Trigonal Y5SeP4 from first principles

This crystal was modelled from Sc5SeS4 (R-3m) by replacing S by P, then replacing Sc by Y.

Method
r2SCAN: meta-GGA DFT (our DFT code), gave the structure
PBEsol: plane-wave DFT (our DFT code), relaxed for itself
PET-MAD-S 1.6: machine-learned potential, relaxed for itself

Computing times, on virtual CPUs of a shared Intel Xeon server
Method | k-points | One run
r2SCAN (our DFT code) | 9×9×9 | 1.7 min on 2 CPUs
r2SCAN (VASP) | 9×9×9 | not given
PBEsol (our DFT code) | 9×9×9 | 1.8 min on 1 CPU
HSE06 (our DFT code) | 9×9×9 | 92 s on 16 CPUs
PET-MAD-S 1.6 | n/a | under 1 s on 1 CPU
One run is the wall time to compute the 10-atom cell from scratch, at fixed geometry with those k-points, plus any analysis of its bands, orbitals and charges, which differs between methods.

The formation energy's elemental references include orthorhombic P. The density of states is a broadened average over interpolated bands, and can be 20% or more from the value at the Fermi level itself.

Properties
Property | Method and value
Formation energy (eV/atom) | r2SCAN gives −1.979, PBEsol gives −1.776, PET-MAD-S 1.6 gives −1.956
Volume per atom (Å³) | r2SCAN gives 23.14, PBEsol gives 22.24, PET-MAD-S 1.6 gives 23.31
Bulk modulus (GPa) | PET-MAD-S 1.6 gives 75
Density of states at E_F (states/eV per atom) | r2SCAN gives 0.19, PBEsol gives 0.19

It has no band gap in r2SCAN, and the states at the Fermi level are mainly Y d. It has none in HSE06 either.

Stability
At 0 K, PET-MAD-S 1.6 finds no imaginary vibration in a supercell of 40 atoms.

Structure
data_Y5SeP4
_symmetry_space_group_name_H-M 'R-3m'
_symmetry_Int_Tables_number 166
_cell_length_a 4.026
_cell_length_b 4.026
_cell_length_c 49.457
_cell_angle_alpha 90
_cell_angle_beta 90
_cell_angle_gamma 120
loop_
_atom_site_label
_atom_site_fract_x
_atom_site_fract_y
_atom_site_fract_z
P1 0 0 0.0994
P2 0 0 0.3003
Y1 0 0 0
Y2 0 0 0.2037
Y3 0 0 0.3984
Se1 0 0 0.5